Relaxed structures: CoNi

In CoNi, every Ni atom was replaced by Fe, Rh or Pt. Each began in the structure of CoNi, and the atoms and the lattice relaxed within its symmetry.

CoNi (P-3m1), spin-polarized, relaxed in r2SCAN (VASP):
{"group": "P-3m1", "cell": {"a": 2.465, "c": 8.05}, "sites": [["Co", "2d", "1/3", "2/3", 0.122], ["Ni", "2d", "1/3", "2/3", 0.6268]]}

CoFe (P-3m1), spin-polarized, not the ground state, relaxed in r2SCAN (VASP):
{"group": "P-3m1", "cell": {"a": 2.495, "c": 8.426}, "sites": [["Co", "2d", "1/3", "2/3", 0.1165], ["Fe", "2d", "1/3", "2/3", 0.6298]]}

CoFe (P-3m1), spin-polarized, not the ground state, relaxed in PBEsol (VASP):
{"group": "P-3m1", "cell": {"a": 2.437, "c": 7.757}, "sites": [["Co", "2d", "1/3", "2/3", 0.127], ["Fe", "2d", "1/3", "2/3", 0.6204]]}

CoRh (P-3m1), spin-polarized, relaxed in r2SCAN (VASP):
{"group": "P-3m1", "cell": {"a": 2.636, "c": 8.341}, "sites": [["Co", "2d", "1/3", "2/3", 0.1138], ["Rh", "2d", "1/3", "2/3", 0.6374]]}

CoRh (P-3m1), spin-polarized, relaxed in PBEsol (VASP):
{"group": "P-3m1", "cell": {"a": 2.609, "c": 8.236}, "sites": [["Co", "2d", "1/3", "2/3", 0.1138], ["Rh", "2d", "1/3", "2/3", 0.6357]]}

CoPt (P-3m1), held on the lattice of CoNi, spin-polarized, relaxed in r2SCAN (VASP):
{"group": "P-3m1", "cell": {"a": 2.465, "c": 8.05}, "sites": [["Co", "2d", "1/3", "2/3", 0.1072], ["Pt", "2d", "1/3", "2/3", 0.644]]}

CoPt (P-3m1), held on the lattice of CoNi, spin-polarized, relaxed in PBEsol (VASP):
{"group": "P-3m1", "cell": {"a": 2.454, "c": 7.949}, "sites": [["Co", "2d", "1/3", "2/3", 0.1071], ["Pt", "2d", "1/3", "2/3", 0.6438]]}
